Relaxed structures: Ti3Co3GeSi2

One point defect at a time was put into Ti3Co3GeSi2: Ge-on-Si antisite; Ti vacancy. The perfect cell has 27 atoms. Its lattice was held, and the atoms relaxed.

Ti3Co3GeSi2 (P31m), relaxed in r2SCAN (VASP):
{"group": "P31m", "cell": {"a": 5.999, "c": 3.757}, "sites": [["Co", "3c", 0, 0.7521, 0.0001], ["Ge", "1a", 0, 0, 0.5001], ["Si", "2b", "1/3", "2/3", 0.9999], ["Ti", "3c", 0, 0.442, 0.4999]]}

A neutral Ge-on-Si antisite in Ti3Co3GeSi2 (P31m), 27-atom cell, relaxed in r2SCAN (VASP):
{"group": "R3", "cell": {"a": 10.39, "c": 11.271}, "sites": [["Co", "9b", 0.0765, 0.4955, 0.9999], ["Co", "9b", 0.0819, 0.2503, 0.0003], ["Co", "9b", 0.0824, 0.4996, 0.3332], ["Ge", "3a", 0, 0, 0.334], ["Ge", "9b", 0.0002, 0.3327, 0.8333], ["Si", "3a", 0, 0, 0.6667], ["Si", "3a", 0, 0, 0.9993], ["Si", "9b", 0.0015, 0.6678, 0], ["Ti", "9b", 0.1849, 0.7065, 0.169], ["Ti", "9b", 0.1855, 0.706, 0.8316], ["Ti", "9b", 0.1856, 0.7053, 0.4994]]}

A neutral Ge-on-Si antisite in Ti3Co3GeSi2 (P31m), 27-atom cell, relaxed in PBEsol (VASP):
{"group": "R3", "cell": {"a": 10.348, "c": 11.209}, "sites": [["Co", "9b", 0.0766, 0.4953, 0.6666], ["Co", "9b", 0.0816, 0.2505, 0.6669], ["Co", "9b", 0.0822, 0.4992, 0.9999], ["Ge", "3a", 0, 0, 0.0007], ["Ge", "9b", 0.0001, 0.3327, 0.5], ["Si", "3a", 0, 0, 0.3334], ["Si", "3a", 0, 0, 0.6659], ["Si", "9b", 0.0016, 0.6679, 0.6666], ["Ti", "9b", 0.1852, 0.7069, 0.8356], ["Ti", "9b", 0.1858, 0.7057, 0.166], ["Ti", "9b", 0.1859, 0.7064, 0.4984]]}

A neutral Ti vacancy in Ti3Co3GeSi2 (P31m), 27-atom cell, relaxed in r2SCAN (VASP):
26
Lattice="-2.9994 5.195 3.757 -2.9994 -5.195 3.757 5.9987 0 3.757" pbc="T T T"
Ti -1.306 -2.262 1.829
Ti 2.672 -0.016 1.828
Ti -1.349 2.306 1.828
Ge 0.034 0.06 1.867
Co -2.268 -3.928 3.698
Co 0.765 -1.258 3.691
Co -1.471 0.033 3.691
Si -0.078 -3.358 3.826
Si -2.869 -1.746 3.826
Si 2.985 -1.715 3.753
Co 4.511 0.015 3.764
Si -2.977 1.728 3.753
Co -2.243 3.914 3.764
Co 0.702 1.216 3.925
Ge -0.194 -0.336 5.637
Ti 2.546 0.021 5.638
Ti -1.255 2.215 5.638
Ti 1.645 -2.828 5.686
Ti -3.271 0.01 5.686
Ti 1.698 2.941 5.675
Co 0.734 1.272 7.422
Si -0.102 -3.419 7.457
Si -2.91 -1.797 7.457
Co 0.79 -1.263 7.564
Co -1.489 0.053 7.564
Ge 0.025 0.043 9.392

A neutral Ti vacancy in Ti3Co3GeSi2 (P31m), 27-atom cell, relaxed in PBEsol (VASP):
26
Lattice="-2.9873 5.1742 3.7362 -2.9873 -5.1742 3.7362 5.9747 0 3.7362" pbc="T T T"
Ti -1.292 -2.238 1.82
Ti 2.66 -0.022 1.815
Ti -1.349 2.293 1.815
Ge 0.045 0.078 1.855
Co -2.257 -3.909 3.674
Si 2.974 -1.708 3.736
Co 0.763 -1.247 3.654
Co -1.461 0.037 3.654
Co 4.496 0.021 3.743
Si -2.967 1.722 3.736
Co -2.23 3.904 3.743
Si -0.075 -3.335 3.813
Si -2.851 -1.733 3.813
Co 0.694 1.202 3.94
Ge -0.231 -0.4 5.603
Ti 2.504 0.024 5.607
Ti -1.231 2.181 5.607
Ti 1.703 2.95 5.649
Ti 1.648 -2.819 5.665
Ti -3.266 0.017 5.665
Co 0.726 1.258 7.342
Si -0.11 -3.402 7.411
Si -2.891 -1.796 7.411
Co 0.791 -1.258 7.529
Co -1.485 0.056 7.529
Ge 0.034 0.059 9.332
